Relaxed structures: BaSrHfS4

In BaSrHfS4, a fraction x of the Ba atoms was replaced by Pb. Every composition used one cell of 14 atoms with 2 of these sites, and the atoms and the lattice relaxed.

BaSrHfS4 (Cmmm), unstable to distortion according to a learned potential, relaxed in HISS:
{"group": "Cmmm", "cell": {"a": 6.947, "b": 15.391, "c": 6.948}, "sites": [["Ba", "4j", 0, 0.3579, 0.5], ["Hf", "2b", 0, 0.5, 0], ["Hf", "2d", 0, 0, 0.5], ["S", "4i", 0, 0.3335, 0], ["S", "4j", 0, 0.1633, 0.5], ["S", "8o", 0.2466, 0, 0.2459], ["Sr", "4i", 0, 0.1419, 0]]}

BaPbSr2Hf2S8 (Amm2), unstable to distortion according to a learned potential, relaxed in PBEsol:
{"group": "Amm2", "cell": {"a": 6.878, "b": 6.879, "c": 15.072}, "sites": [["Ba", "2b", 0.5, 0, 0.5039], ["Hf", "2a", 0, 0, 0.6404], ["Hf", "2b", 0.5, 0, 0.1452], ["Pb", "2b", 0.5, 0, 0.7945], ["S", "2a", 0, 0, 0.4723], ["S", "2a", 0, 0, 0.8087], ["S", "2b", 0.5, 0, 0.3077], ["S", "2b", 0.5, 0, 0.9707], ["S", "8f", 0.2462, 0.2453, 0.14], ["Sr", "2a", 0, 0, 0.001], ["Sr", "2a", 0, 0, 0.2807]]}

BaPbSr2Hf2S8 (Amm2), unstable to distortion according to a learned potential, relaxed in r2SCAN:
{"group": "Amm2", "cell": {"a": 6.937, "b": 6.939, "c": 15.303}, "sites": [["Ba", "2b", 0.5, 0, 0.5032], ["Hf", "2a", 0, 0, 0.6404], ["Hf", "2b", 0.5, 0, 0.1468], ["Pb", "2b", 0.5, 0, 0.7983], ["S", "2a", 0, 0, 0.4729], ["S", "2a", 0, 0, 0.8075], ["S", "2b", 0.5, 0, 0.3069], ["S", "2b", 0.5, 0, 0.9707], ["S", "8f", 0.2458, 0.2445, 0.1393], ["Sr", "2a", 0, 0, 0.0002], ["Sr", "2a", 0, 0, 0.2812]]}

BaPbSr2Hf2S8 (Amm2), unstable to distortion according to a learned potential, relaxed in HISS:
{"group": "Amm2", "cell": {"a": 6.924, "b": 6.927, "c": 15.231}, "sites": [["Ba", "2b", 0.5, 0, 0.5033], ["Hf", "2a", 0, 0, 0.6406], ["Hf", "2b", 0.5, 0, 0.147], ["Pb", "2b", 0.5, 0, 0.7991], ["S", "2a", 0, 0, 0.4732], ["S", "2a", 0, 0, 0.8074], ["S", "2b", 0.5, 0, 0.307], ["S", "2b", 0.5, 0, 0.9703], ["S", "8f", 0.2457, 0.2443, 0.1389], ["Sr", "2a", 0, 0, 0.2816], ["Sr", "2a", 0, 0, 0]]}

PbSrHfS4 (Cmmm), unstable to distortion according to a learned potential, relaxed in PBEsol:
{"group": "Cmmm", "cell": {"a": 6.861, "b": 14.852, "c": 6.863}, "sites": [["Hf", "2b", 0, 0.5, 0], ["Hf", "2d", 0, 0, 0.5], ["Pb", "4j", 0, 0.3542, 0.5], ["S", "4i", 0, 0.3308, 0], ["S", "4j", 0, 0.1714, 0.5], ["S", "8o", 0.2473, 0, 0.2487], ["Sr", "4i", 0, 0.1391, 0]]}

PbSrHfS4 (Cmmm), unstable to distortion according to a learned potential, relaxed in r2SCAN:
{"group": "Cmmm", "cell": {"a": 6.924, "b": 15.046, "c": 6.917}, "sites": [["Hf", "2a", 0, 0, 0], ["Hf", "2c", 0, 0.5, 0.5], ["Pb", "4j", 0, 0.1484, 0.5], ["S", "4i", 0, 0.1684, 0], ["S", "4j", 0, 0.3291, 0.5], ["S", "8o", 0.2467, 0.5, 0.2483], ["Sr", "4i", 0, 0.3602, 0]]}

PbSrHfS4 (Cmmm), unstable to distortion according to a learned potential, relaxed in HISS:
{"group": "Cmmm", "cell": {"a": 6.916, "b": 14.972, "c": 6.9}, "sites": [["Hf", "2a", 0, 0, 0], ["Hf", "2c", 0, 0.5, 0.5], ["Pb", "4j", 0, 0.1489, 0.5], ["S", "4i", 0, 0.1683, 0], ["S", "4j", 0, 0.3288, 0.5], ["S", "8o", 0.2465, 0.5, 0.2483], ["Sr", "4i", 0, 0.36, 0]]}
